Relaxed structures: Sc6GeTe5

Films of Sc6GeTe5 were cut with (010) or (100) faces. Each has the bulk's composition, and bare surfaces. Indices refer to the conventional cell of the ordered crystal (C2/m). The in-plane lattice was held at the bulk's, and all atoms relaxed.

The (010) surface of Sc6GeTe5 (C2/m), 12.2 Å film, relaxed in r2SCAN:
24
Lattice="7.1534 -0.0017 0 -2.3824 6.7475 0 0 0 23.4125" pbc="T T F"
Te 0 0 6.386
Te 2.386 3.373 6.367
Sc 4.885 1.844 6.936
Sc -0.114 4.902 6.936
Sc 1.027 1.832 8.49
Sc 3.744 4.914 8.49
Te 3.577 -0.001 8.625
Ge -1.191 3.374 8.717
Sc 4.851 1.83 10.545
Sc -0.08 4.916 10.545
Te 0 0 10.617
Te 2.386 3.373 10.717
Te 3.577 -0.001 12.696
Te -1.191 3.374 12.796
Sc 1.111 1.542 12.867
Sc 3.66 5.204 12.867
Ge 0 0 14.696
Te 2.386 3.373 14.787
Sc 4.935 1.54 14.923
Sc -0.164 5.206 14.923
Sc 1.078 1.528 16.477
Sc 3.693 5.217 16.477
Te 3.577 -0.001 17.046
Te -1.191 3.374 17.027

The (010) surface of Sc6GeTe5 (C2/m), 12.2 Å film, relaxed in PBEsol:
24
Lattice="7.0484 0.0004 0 -2.3454 6.6512 0 0 0 23.4125" pbc="T T F"
Te 2.351 3.326 6.422
Te 0 0 6.451
Sc 4.806 1.81 6.992
Sc -0.103 4.842 6.992
Sc 1.036 1.798 8.546
Sc 3.667 4.853 8.546
Te 3.524 0 8.69
Ge -1.173 3.326 8.769
Te 0 0 10.617
Sc 4.776 1.792 10.602
Sc -0.073 4.86 10.602
Te 2.351 3.326 10.737
Te 3.524 0 12.676
Sc 1.099 1.534 12.811
Te -1.173 3.326 12.796
Sc 3.604 5.117 12.811
Ge 0 0 14.644
Te 2.351 3.326 14.723
Sc 4.84 1.528 14.866
Sc -0.137 5.124 14.866
Sc 1.069 1.516 16.421
Sc 3.634 5.136 16.421
Te 3.524 0 16.99
Te -1.173 3.326 16.962

The (100) surface of Sc6GeTe5 (C2/m), 10.0 Å film, relaxed in r2SCAN:
36
Lattice="7.1534 0 0 0 12.3951 0 0 0 22.6819" pbc="T T F"
Sc 2.139 4.52 6.773
Sc 6.314 6.198 6.77
Sc 2.139 7.876 6.773
Te 1.176 2.084 7.85
Te 1.176 10.311 7.85
Te 4.751 4.067 7.869
Te 4.751 8.328 7.869
Te 4.847 0 7.968
Ge 1.137 6.198 8.431
Sc 0.139 0 9.633
Sc 3.508 1.848 9.647
Sc 0.006 4.133 9.641
Sc 3.495 6.198 9.61
Sc 0.006 8.262 9.641
Sc 3.508 10.547 9.647
Ge 2.381 0 11.341
Te 5.957 2.026 11.341
Te 2.381 4.055 11.341
Te 5.957 6.198 11.341
Te 2.381 8.341 11.341
Te 5.957 10.369 11.341
Sc 4.623 0 13.049
Sc 1.254 1.848 13.035
Sc 4.755 4.133 13.041
Sc 4.755 8.262 13.041
Sc 1.254 10.547 13.035
Sc 1.266 6.198 13.072
Ge 3.624 6.198 14.251
Te 7.068 0 14.714
Te 3.585 2.084 14.832
Te 0.011 4.067 14.813
Te 0.011 8.328 14.813
Te 3.585 10.311 14.832
Sc 2.623 4.52 15.909
Sc 5.601 6.198 15.912
Sc 2.623 7.876 15.909

The (100) surface of Sc6GeTe5 (C2/m), 10.0 Å film, relaxed in PBEsol:
36
Lattice="7.0484 0 0 0 12.2076 0 0 0 22.6819" pbc="T T F"
Sc 2.115 4.44 6.842
Sc 2.115 7.768 6.842
Sc 6.188 6.104 6.852
Te 1.144 2.037 7.876
Te 4.689 3.97 7.931
Te 4.689 8.237 7.931
Te 1.144 10.17 7.876
Te 4.775 0 7.977
Ge 1.118 6.104 8.492
Sc 0.136 0 9.656
Sc 3.457 1.831 9.67
Sc 7.046 4.039 9.697
Sc 3.478 6.104 9.66
Sc 7.046 8.168 9.697
Sc 3.457 10.377 9.67
Ge 2.346 0 11.341
Te 5.87 1.967 11.341
Te 2.346 3.99 11.341
Te 5.87 6.104 11.341
Te 2.346 8.218 11.341
Te 5.87 10.241 11.341
Sc 4.556 0 13.025
Sc 1.234 1.831 13.012
Sc 4.694 4.039 12.985
Sc 1.214 6.104 13.022
Sc 4.694 8.168 12.985
Sc 1.234 10.377 13.012
Ge 3.574 6.104 14.19
Te 6.965 0 14.705
Te 3.548 2.037 14.806
Te 0.002 3.97 14.751
Te 0.002 8.237 14.751
Te 3.548 10.17 14.806
Sc 2.576 4.44 15.84
Sc 5.552 6.104 15.83
Sc 2.576 7.768 15.84
